KLaTe2 (R3m)

The starting structure is a calculated one from the Alexandria database (agm003186559).

How was it computed?
We optimised the atoms and lattice with plane-wave r2SCAN in VASP, keeping the symmetry. We then ran the hybrid HSE06 (VASP) on the result.

Computing times, on virtual CPUs of a shared Intel Xeon server
Method | k-points | One run
r2SCAN (VASP) | 8×8×8 | 4.7 min on 1 CPU
MS2 (VASP) | 8×8×8 | 4.6 min on 1 CPU
PBE0 (VASP) | 5×5×5 | 5.3 min on 8 CPUs
HSE06 (VASP) | 5×5×5 | 5.1 min on 8 CPUs
One run is the wall time to compute the 4-atom cell from scratch, at fixed geometry with those k-points, plus any analysis of its bands, orbitals and charges, which differs between methods.

Spin-orbit coupling is left out of the properties listed below, though the crystal holds Te. For the thermal conductivity, force constants were fitted to randomly displaced supercells, with k-meshes of their own, for the phonons' Boltzmann equation with three-phonon, four-phonon and isotope scattering. The crystal is perfect, ordered and at its 0 K volume, and conduction and scattering by electrons are left out. With r2SCAN or PBEsol, half of about 90 measured crystals came within a fifth and nine in ten within a factor of 2, not counting the softest and most anharmonic, for which no value is given. Where no program gave Born charges under r2SCAN, PBEsol's were used, which in eleven tests changed a value by up to 4%. A learned potential lacks long-range dipole forces, and is typically 10 to 25% from DFT.

Where are the atoms?
The crystal is trigonal (R3m). Its primitive cell in fractional coordinates:
a, b, c = 4.678, 4.678, 8.825 Å; α, β, γ = 105.37°, 90°, 120°
K 0.0001 0.0002 0.0004
Te 0.5745 0.1491 0.7236
Te 0.7643 0.5286 0.2929
La 0.1696 0.3393 0.5089

What does the calculation predict?
Band gap (eV): r2SCAN gives 2.05, HSE06 gives 2.31
Formation energy (eV/atom): r2SCAN gives −1.745
Volume per atom (Å³): r2SCAN gives 39.80
Mean lattice thermal conductivity at 300 K (W/(m K)): r2SCAN gives 2.19

In r2SCAN the gap is indirect; the valence edge is mainly Te p; the conduction edge is mainly La d. PBE0 typically makes a semiconductor's gap 0.5 eV too wide. The hybrid PBE0 in the program VASP disagrees on the band gap, giving 2.98 eV.

What has been measured?
A sample of this composition has been made, with a cell that fits R-3m (quoted by Azzouz et al., 2019).

What is known of its stability?
At 0 K, r2SCAN finds no imaginary vibration at the zone centre.